Relaxed structures from a DFT study of interstitial Cu in Si (Fd-3m)

They can include metastable forms, forms that only their symmetry keeps from distorting, and reference structures, such as a clean host or a free molecule. Many lattices were held, and may come from another functional.

A supercell with the defect (1 Cu and 64 Si atoms, charge +1), relaxed in r2SCAN:
65
Lattice="0 0 10.8796 0 -10.8796 0 10.8796 0 0" pbc="T T T"
Si 0.719 -10.239 0.718
Si 6.119 -10.208 0.687
Si 3.401 -7.472 0.687
Si 8.801 -7.441 0.718
Si 0.689 -4.76 0.687
Si 6.113 -4.753 0.673
Si 3.408 -2.048 0.674
Si 8.832 -2.042 0.687
Si 4.759 -8.839 2.038
Si 2.043 -6.114 2.045
Si 4.759 -3.399 2.044
Si 10.199 -3.399 2.038
Si 7.474 -0.683 2.045
Si 10.199 -8.839 2.058
Si 7.445 -6.085 2.074
Si 2.072 -0.712 2.074
Si 3.408 -10.195 3.407
Si 8.832 -10.208 3.4
Si 0.688 -7.472 3.4
Si 6.112 -7.486 3.407
Si 3.402 -4.759 3.401
Si 8.846 -4.752 3.407
Si 0.675 -2.048 3.407
Si 6.119 -2.042 3.401
Si 2.037 -8.839 4.76
Si 7.481 -8.839 4.76
Si 4.759 -6.115 4.761
Si 10.199 -6.121 4.76
Si 2.042 -3.399 4.761
Si 7.475 -3.399 4.761
Si 4.759 -0.683 4.76
Si 10.199 -0.677 4.76
Si 0.689 -10.208 6.118
Si 6.113 -10.195 6.111
Si 3.408 -7.486 6.111
Si 8.832 -7.472 6.118
Si 0.675 -4.753 6.111
Si 6.119 -4.759 6.117
Si 3.402 -2.042 6.117
Si 8.846 -2.048 6.111
Si 2.072 -6.086 7.447
Si 7.445 -0.712 7.447
Si 4.759 -8.839 7.483
Si 10.198 -8.839 7.462
Si 7.474 -6.115 7.476
Si 4.759 -3.399 7.477
Si 10.199 -3.399 7.483
Si 2.043 -0.683 7.476
Si 3.401 -10.208 8.831
Si 8.801 -10.239 8.8
Si 6.119 -7.472 8.831
Si 0.719 -7.441 8.8
Si 3.408 -4.753 8.844
Si 8.832 -4.759 8.831
Si 0.688 -2.042 8.831
Si 6.112 -2.048 8.844
Si 2.057 -8.839 10.2
Si 7.46 -8.839 10.2
Cu 10.198 -8.838 10.198
Si 4.759 -6.121 10.2
Si 10.198 -6.1 10.2
Si 2.037 -3.399 10.2
Si 7.481 -3.399 10.2
Si 4.759 -0.677 10.2
Si 10.199 -0.697 10.2

A supercell with the defect (1 Cu and 216 Si atoms, charge +1), relaxed in r2SCAN:
217
Lattice="0 0 16.3194 0 -16.3194 0 16.3194 0 0" pbc="T T T"
Si 0.72 -15.68 0.72
Si 6.122 -15.64 0.68
Si 11.556 -15.649 0.689
Si 3.404 -12.911 0.689
Si 8.838 -12.92 0.68
Si 14.24 -12.88 0.72
Si 0.689 -10.196 0.689
Si 6.121 -10.199 0.681
Si 11.548 -10.188 0.674
Si 3.401 -7.479 0.681
Si 8.838 -7.478 0.679
Si 14.28 -7.478 0.68
Si 0.68 -4.762 0.68
Si 6.122 -4.762 0.679
Si 11.559 -4.761 0.681
Si 3.412 -2.052 0.674
Si 8.839 -2.041 0.681
Si 14.271 -2.044 0.689
Si 4.764 -14.28 2.04
Si 10.195 -14.279 2.04
Si 2.046 -11.553 2.046
Si 7.48 -11.558 2.041
Si 4.761 -8.838 2.041
Si 10.194 -8.834 2.044
Si 15.639 -8.835 2.04
Si 2.041 -6.119 2.041
Si 7.479 -6.12 2.041
Si 12.918 -6.12 2.041
Si 4.765 -3.405 2.044
Si 10.198 -3.401 2.041
Si 15.64 -3.404 2.04
Si 7.479 -0.681 2.041
Si 12.913 -0.686 2.046
Si 15.639 -14.279 2.06
Si 12.883 -11.523 2.077
Si 2.076 -0.716 2.077
Si 3.412 -15.634 3.411
Si 8.839 -15.641 3.401
Si 14.271 -15.649 3.404
Si 0.689 -12.911 3.404
Si 6.121 -12.918 3.401
Si 11.548 -12.926 3.411
Si 3.405 -10.195 3.405
Si 8.838 -10.199 3.401
Si 14.286 -10.188 3.411
Si 0.682 -7.479 3.401
Si 6.121 -7.479 3.401
Si 11.559 -7.478 3.401
Si 3.401 -4.762 3.401
Si 8.839 -4.761 3.401
Si 14.278 -4.761 3.401
Si 0.674 -2.052 3.411
Si 6.122 -2.041 3.401
Si 11.555 -2.045 3.405
Si 2.04 -14.28 4.764
Si 7.479 -14.279 4.76
Si 12.919 -14.279 4.764
Si 4.761 -11.559 4.762
Si 10.194 -11.556 4.766
Si 15.639 -11.559 4.764
Si 2.04 -8.838 4.762
Si 7.479 -8.838 4.761
Si 12.916 -8.834 4.766
Si 4.761 -6.12 4.761
Si 10.198 -6.119 4.761
Si 15.639 -6.12 4.76
Si 2.043 -3.405 4.766
Si 7.48 -3.401 4.761
Si 12.919 -3.401 4.762
Si 4.765 -0.683 4.766
Si 10.198 -0.68 4.762
Si 15.64 -0.68 4.764
Si 0.68 -15.64 6.122
Si 6.122 -15.639 6.122
Si 11.559 -15.641 6.121
Si 3.401 -12.918 6.121
Si 8.838 -12.92 6.122
Si 14.28 -12.92 6.122
Si 0.682 -10.199 6.121
Si 6.121 -10.199 6.12
Si 11.559 -10.199 6.122
Si 3.401 -7.479 6.12
Si 8.84 -7.48 6.12
Si 14.28 -7.478 6.122
Si 0.68 -4.762 6.122
Si 6.12 -4.76 6.12
Si 11.559 -4.761 6.12
Si 3.401 -2.041 6.122
Si 8.839 -2.041 6.12
Si 14.278 -2.041 6.121
Si 4.76 -14.279 7.48
Si 10.199 -14.279 7.48
Si 15.639 -14.279 7.48
Si 2.041 -11.558 7.48
Si 7.479 -11.558 7.48
Si 12.918 -11.558 7.48
Si 4.761 -8.838 7.479
Si 10.198 -8.838 7.481
Si 15.639 -8.839 7.48
Si 2.041 -6.12 7.48
Si 7.479 -6.12 7.48
Si 12.918 -6.12 7.48
Si 4.761 -3.401 7.481
Si 10.198 -3.401 7.479
Si 15.639 -3.4 7.48
Si 2.041 -0.681 7.48
Si 7.479 -0.681 7.48
Si 12.918 -0.681 7.48
Si 3.401 -15.641 8.838
Si 8.838 -15.639 8.837
Si 14.28 -15.64 8.837
Si 0.68 -12.92 8.837
Si 6.122 -12.92 8.837
Si 11.559 -12.918 8.838
Si 3.401 -10.199 8.837
Si 8.839 -10.199 8.839
Si 14.278 -10.199 8.838
Si 0.68 -7.478 8.837
Si 6.12 -7.48 8.839
Si 11.559 -7.479 8.839
Si 3.401 -4.761 8.839
Si 8.84 -4.76 8.839
Si 14.28 -4.762 8.837
Si 0.682 -2.041 8.838
Si 6.121 -2.041 8.839
Si 11.559 -2.041 8.837
Si 2.04 -14.279 10.196
Si 7.479 -14.279 10.2
Si 12.919 -14.28 10.196
Si 4.765 -11.556 10.194
Si 10.198 -11.559 10.198
Si 15.64 -11.559 10.196
Si 2.043 -8.834 10.194
Si 7.48 -8.838 10.199
Si 12.919 -8.838 10.198
Si 4.761 -6.119 10.199
Si 10.198 -6.12 10.199
Si 15.639 -6.12 10.2
Si 2.04 -3.401 10.198
Si 7.479 -3.401 10.199
Si 12.916 -3.405 10.194
Si 4.761 -0.68 10.198
Si 10.194 -0.683 10.194
Si 15.639 -0.68 10.196
Si 11.548 -15.634 11.548
Si 3.412 -12.926 11.548
Si 0.674 -10.188 11.548
Si 14.286 -2.052 11.548
Si 0.689 -15.649 11.555
Si 6.121 -15.641 11.558
Si 8.839 -12.918 11.558
Si 14.271 -12.911 11.555
Si 6.122 -10.199 11.558
Si 11.555 -10.195 11.554
Si 3.401 -7.478 11.558
Si 8.839 -7.479 11.558
Si 14.278 -7.479 11.558
Si 0.682 -4.761 11.558
Si 6.121 -4.761 11.558
Si 11.559 -4.762 11.558
Si 3.405 -2.045 11.554
Si 8.838 -2.041 11.558
Si 4.764 -14.279 12.92
Si 10.195 -14.28 12.92
Si 15.639 -14.279 12.9
Si 7.479 -11.558 12.919
Si 12.913 -11.553 12.914
Si 2.076 -11.523 12.883
Si 4.765 -8.834 12.916
Si 10.198 -8.838 12.919
Si 15.64 -8.835 12.92
Si 2.041 -6.12 12.919
Si 7.479 -6.12 12.919
Si 12.918 -6.119 12.919
Si 4.761 -3.401 12.919
Si 10.194 -3.405 12.916
Si 15.639 -3.404 12.92
Si 2.046 -0.686 12.914
Si 7.48 -0.681 12.919
Si 12.883 -0.716 12.883
Si 14.24 -15.68 14.239
Si 0.72 -12.88 14.239
Si 3.404 -15.649 14.27
Si 8.838 -15.64 14.279
Si 6.122 -12.92 14.279
Si 11.556 -12.911 14.27
Si 3.412 -10.188 14.285
Si 8.839 -10.199 14.278
Si 14.271 -10.196 14.27
Si 0.68 -7.478 14.279
Si 6.122 -7.478 14.28
Si 11.559 -7.479 14.278
Si 3.401 -4.761 14.278
Si 8.838 -4.762 14.28
Si 14.28 -4.762 14.279
Si 11.548 -2.052 14.285
Si 0.689 -2.044 14.27
Si 6.121 -2.041 14.278
Si 2.06 -14.279 15.64
Si 7.479 -14.279 15.64
Si 12.899 -14.279 15.64
Cu 15.639 -14.279 15.639
Si 4.764 -11.559 15.639
Si 10.195 -11.559 15.64
Si 15.639 -11.539 15.64
Si 2.04 -8.835 15.639
Si 7.479 -8.839 15.64
Si 12.919 -8.835 15.64
Si 4.76 -6.12 15.64
Si 10.199 -6.12 15.64
Si 15.639 -6.12 15.64
Si 2.04 -3.404 15.64
Si 7.479 -3.4 15.64
Si 12.919 -3.404 15.639
Si 4.764 -0.68 15.64
Si 10.195 -0.68 15.639
Si 15.639 -0.7 15.64

A supercell with the defect (1 Cu and 64 Si atoms, charge +1), relaxed in HSE06 with r2SCAN's correction to the forces for the k-mesh:
65
Lattice="0 0 10.8634 0 -10.8634 0 10.8634 0 0" pbc="T T T"
Si 0.723 -10.229 0.721
Si 6.11 -10.193 0.686
Si 3.398 -7.461 0.686
Si 8.782 -7.424 0.722
Si 0.688 -4.752 0.686
Si 6.103 -4.745 0.672
Si 3.404 -2.046 0.672
Si 8.819 -2.04 0.686
Si 4.752 -8.825 2.036
Si 2.04 -6.105 2.042
Si 4.751 -3.393 2.041
Si 10.183 -3.394 2.036
Si 7.464 -0.682 2.041
Si 10.183 -8.825 2.058
Si 7.431 -6.073 2.074
Si 2.071 -0.713 2.075
Si 3.404 -10.179 3.403
Si 8.82 -10.193 3.395
Si 0.688 -7.462 3.395
Si 6.103 -7.475 3.402
Si 3.398 -4.752 3.395
Si 8.833 -4.745 3.402
Si 0.673 -2.046 3.402
Si 6.11 -2.039 3.395
Si 2.034 -8.825 4.754
Si 7.47 -8.825 4.753
Si 4.751 -6.106 4.754
Si 10.183 -6.112 4.753
Si 2.039 -3.394 4.754
Si 7.464 -3.393 4.754
Si 4.752 -0.681 4.754
Si 10.183 -0.676 4.754
Si 0.688 -10.194 6.108
Si 6.103 -10.179 6.101
Si 3.404 -7.475 6.101
Si 8.819 -7.461 6.107
Si 6.11 -4.752 6.108
Si 0.673 -4.745 6.101
Si 3.397 -2.04 6.108
Si 8.833 -2.046 6.101
Si 10.183 -8.826 7.448
Si 2.071 -6.073 7.434
Si 7.43 -0.713 7.434
Si 4.751 -8.825 7.471
Si 7.464 -6.106 7.465
Si 4.751 -3.394 7.466
Si 10.183 -3.393 7.471
Si 2.04 -0.682 7.465
Si 3.397 -10.193 8.817
Si 8.784 -10.229 8.782
Si 6.11 -7.461 8.817
Si 0.723 -7.426 8.782
Si 8.819 -4.752 8.817
Si 3.404 -4.745 8.832
Si 0.688 -2.039 8.817
Si 6.102 -2.046 8.832
Si 2.057 -8.826 10.185
Si 7.447 -8.825 10.186
Cu 10.184 -8.826 10.183
Si 4.752 -6.112 10.185
Si 10.183 -6.089 10.186
Si 2.034 -3.393 10.186
Si 7.469 -3.394 10.185
Si 4.751 -0.676 10.185
Si 10.183 -0.699 10.185

A supercell with the defect (1 Cu and 64 Si atoms, charge +1), relaxed in PBEsol with r2SCAN's correction to the forces for the k-mesh:
65
Lattice="0 0 10.8716 0 -10.8716 0 10.8716 0 0" pbc="T T T"
Si 0.722 -10.235 0.72
Si 6.117 -10.2 0.686
Si 3.397 -7.467 0.686
Si 8.791 -7.432 0.721
Si 0.687 -4.758 0.686
Si 6.107 -4.748 0.671
Si 3.407 -2.048 0.671
Si 8.826 -2.038 0.686
Si 4.755 -8.832 2.035
Si 2.042 -6.109 2.044
Si 4.755 -3.396 2.043
Si 10.191 -3.396 2.035
Si 7.469 -0.683 2.044
Si 10.191 -8.832 2.051
Si 7.435 -6.076 2.077
Si 2.074 -0.715 2.075
Si 3.407 -10.186 3.405
Si 8.827 -10.2 3.395
Si 0.687 -7.468 3.395
Si 6.107 -7.482 3.405
Si 3.4 -4.755 3.398
Si 8.841 -4.748 3.405
Si 0.673 -2.048 3.405
Si 6.114 -2.041 3.398
Si 2.033 -8.832 4.757
Si 7.477 -8.832 4.757
Si 4.755 -6.11 4.757
Si 10.191 -6.118 4.757
Si 2.041 -3.396 4.757
Si 7.469 -3.396 4.757
Si 4.755 -0.682 4.757
Si 10.191 -0.674 4.757
Si 0.687 -10.2 6.115
Si 6.107 -10.186 6.106
Si 3.407 -7.482 6.106
Si 8.826 -7.467 6.115
Si 6.114 -4.755 6.112
Si 0.673 -4.749 6.106
Si 3.4 -2.041 6.112
Si 8.841 -2.048 6.105
Si 2.074 -6.078 7.438
Si 7.437 -0.715 7.438
Si 4.755 -8.832 7.479
Si 10.191 -8.832 7.462
Si 7.469 -6.11 7.47
Si 4.755 -3.396 7.471
Si 10.191 -3.396 7.479
Si 2.042 -0.683 7.471
Si 3.397 -10.2 8.825
Si 8.792 -10.235 8.79
Si 6.117 -7.468 8.825
Si 0.722 -7.433 8.79
Si 8.826 -4.758 8.825
Si 3.407 -4.748 8.839
Si 0.687 -2.038 8.825
Si 6.107 -2.048 8.839
Si 2.05 -8.832 10.193
Si 7.46 -8.832 10.193
Cu 10.191 -8.832 10.191
Si 4.755 -6.118 10.193
Si 10.191 -6.101 10.193
Si 2.033 -3.396 10.193
Si 7.477 -3.396 10.193
Si 4.755 -0.674 10.193
Si 10.191 -0.691 10.193
